Relaxed structures: In2GaAs3

In In2GaAs3, every Ga atom was replaced by B or Al. Each began in the structure of In2GaAs3, and the atoms and the lattice relaxed within its symmetry.

In2GaAs3 (I4/mmm), unstable to distortion according to a learned potential, relaxed in r2SCAN:
{"group": "I4/mmm", "cell": {"a": 3.951, "c": 16.697}, "sites": [["As", "2a", 0, 0, 0], ["As", "4e", 0, 0, 0.3384], ["Ga", "2b", 0, 0, 0.5], ["In", "4e", 0, 0, 0.167]]}

In2GaAs3 (I4/mmm), unstable to distortion according to a learned potential, relaxed in PBEsol:
{"group": "I4/mmm", "cell": {"a": 3.927, "c": 16.603}, "sites": [["As", "2a", 0, 0, 0], ["As", "4e", 0, 0, 0.3392], ["Ga", "2b", 0, 0, 0.5], ["In", "4e", 0, 0, 0.1677]]}

In2GaAs3 (I4/mmm), unstable to distortion according to a learned potential, relaxed in r2SCAN+rVV10:
{"group": "I4/mmm", "cell": {"a": 3.932, "c": 16.637}, "sites": [["As", "2a", 0, 0, 0], ["As", "4e", 0, 0, 0.3385], ["Ga", "2b", 0, 0, 0.5], ["In", "4e", 0, 0, 0.1672]]}

In2GaAs3 (I4/mmm), unstable to distortion according to a learned potential, relaxed in HSE06:
{"group": "I4/mmm", "cell": {"a": 3.943, "c": 16.705}, "sites": [["As", "2a", 0, 0, 0], ["As", "4e", 0, 0, 0.3398], ["Ga", "2b", 0, 0, 0.5], ["In", "4e", 0, 0, 0.1673]]}

In2BAs3 (I4/mmm), unstable to distortion according to a learned potential, relaxed in r2SCAN:
{"group": "I4/mmm", "cell": {"a": 3.716, "c": 17.674}, "sites": [["As", "2a", 0, 0, 0], ["As", "4e", 0, 0, 0.3878], ["B", "2b", 0, 0, 0.5], ["In", "4e", 0, 0, 0.1815]]}

In2BAs3 (I4/mmm), unstable to distortion according to a learned potential, relaxed in PBEsol:
{"group": "I4/mmm", "cell": {"a": 3.623, "c": 17.767}, "sites": [["As", "2a", 0, 0, 0], ["As", "4e", 0, 0, 0.3882], ["B", "2b", 0, 0, 0.5], ["In", "4e", 0, 0, 0.1867]]}

In2BAs3 (I4/mmm), unstable to distortion according to a learned potential, relaxed in HSE06:
{"group": "I4/mmm", "cell": {"a": 3.648, "c": 17.888}, "sites": [["As", "2a", 0, 0, 0], ["As", "4e", 0, 0, 0.3889], ["B", "2b", 0, 0, 0.5], ["In", "4e", 0, 0, 0.1854]]}

In2AlAs3 (I4/mmm), unstable to distortion according to a learned potential, relaxed in PBEsol:
{"group": "I4/mmm", "cell": {"a": 3.905, "c": 16.645}, "sites": [["Al", "2b", 0, 0, 0.5], ["As", "2a", 0, 0, 0], ["As", "4e", 0, 0, 0.3424], ["In", "4e", 0, 0, 0.1684]]}

In2AlAs3 (I4/mmm), unstable to distortion according to a learned potential, relaxed in r2SCAN+rVV10:
{"group": "I4/mmm", "cell": {"a": 3.912, "c": 16.645}, "sites": [["Al", "2b", 0, 0, 0.5], ["As", "2a", 0, 0, 0], ["As", "4e", 0, 0, 0.3419], ["In", "4e", 0, 0, 0.1677]]}

In2AlAs3 (I4/mmm), unstable to distortion according to a learned potential, relaxed in HSE06:
{"group": "I4/mmm", "cell": {"a": 3.923, "c": 16.624}, "sites": [["Al", "2b", 0, 0, 0.5], ["As", "2a", 0, 0, 0], ["As", "4e", 0, 0, 0.3421], ["In", "4e", 0, 0, 0.1673]]}

In2AlAs3 (I4/mmm), held on the lattice of In2GaAs3, relaxed in r2SCAN:
{"group": "I4/mmm", "cell": {"a": 3.951, "c": 16.701}, "sites": [["Al", "2b", 0, 0, 0.5], ["As", "2a", 0, 0, 0], ["As", "4e", 0, 0, 0.3422], ["In", "4e", 0, 0, 0.1673]]}

In2AlAs3 (I4/mmm), held on the lattice of In2GaAs3, relaxed in PBEsol:
{"group": "I4/mmm", "cell": {"a": 3.927, "c": 16.603}, "sites": [["Al", "2b", 0, 0, 0.5], ["As", "2a", 0, 0, 0], ["As", "4e", 0, 0, 0.3422], ["In", "4e", 0, 0, 0.1683]]}

In2AlAs3 (I4/mmm), held on the lattice of In2GaAs3, relaxed in HSE06:
{"group": "I4/mmm", "cell": {"a": 3.943, "c": 16.705}, "sites": [["Al", "2b", 0, 0, 0.5], ["As", "2a", 0, 0, 0], ["As", "4e", 0, 0, 0.3422], ["In", "4e", 0, 0, 0.1671]]}
